Relaxed structures: Ga3Al

In Ga3Al at 8 GPa, every Ga atom was replaced by Si or Cd. Each began in the structure of Ga3Al, and the atoms and the lattice relaxed at 8 GPa within its symmetry.

Si3Al (I4/mmm), at 8 GPa, relaxed in PBE (GPAW):
{"group": "I4/mmm", "cell": {"a": 3.822, "c": 7.539}, "sites": [["Al", "2a", 0, 0, 0], ["Si", "2b", 0, 0, 0.5], ["Si", "4d", 0, 0.5, 0.25]]}
